Monoclinic Na2Sc2Sb5As3 from first principles

This crystal was derived from NaScSb4 (Pm; itself made from CaSb2 by substitution) by replacing 37.5% of the Sb by As in an ordered pattern.

How was it computed?
PBEsol: plane-wave DFT (VASP), gave the structure
PET-OMAD-S: machine-learned potential, relaxed for itself

Computing times, on virtual CPUs of a shared server
Method | k-points | One run
PBEsol (VASP) | 8×8×6 | 3.5 min on 8 CPUs
PET-OMAD-S | n/a | under 1 s on 1 CPU
One run is the wall time to compute the 12-atom cell from scratch, at fixed geometry with those k-points, plus any analysis of its bands, orbitals and charges, which differs between methods.

The density of states is a broadened average over interpolated bands, and can be 20% or more from the value at the Fermi level itself. The k-mesh alone changes the proportions of a cell here by 4.7%, so axial ratios and single lattice constants are uncertain by about that much.

What does the calculation predict?
Property | PBEsol | PET-OMAD-S
Formation energy (eV/atom) | −0.408 | −0.422
Volume per atom (Å³) | 24.06 | 24.16
Bulk modulus (GPa) | n/a | 35
Density of states within 0.4 eV of E_F (states/eV per atom) | 0.30 | n/a

It has no band gap in PBEsol, and the states at the Fermi level are mainly Sc d, Sb p and As p.

What is known of its stability?
At 0 K, PET-OMAD-S finds no imaginary vibration in a supercell of 48 atoms. Its PBEsol energy of mixing from NaScSb4 and NaScAs4 in the Amm2 structure is +23 meV/atom.

Where are the atoms?
The crystal is monoclinic, Cm (No. 8), with a = 8.558 Å, b = 8.139 Å, c = 8.596 Å, β = 105.3°. Its sites are Na 4b (0.204, 0.265, 0.294); Sc 2a (0.780, 0, 0.707), 2a (0.307, 0, 0.699); Sb 4b (0.376, 0.249, 0.995), 2a (0.115, 0, 0.961), 4b (0.027, 0.239, 0.634); As 2a (0.609, 0, 0.952), 2a (0.481, 0, 0.426), 2a (0.995, 0, 0.408).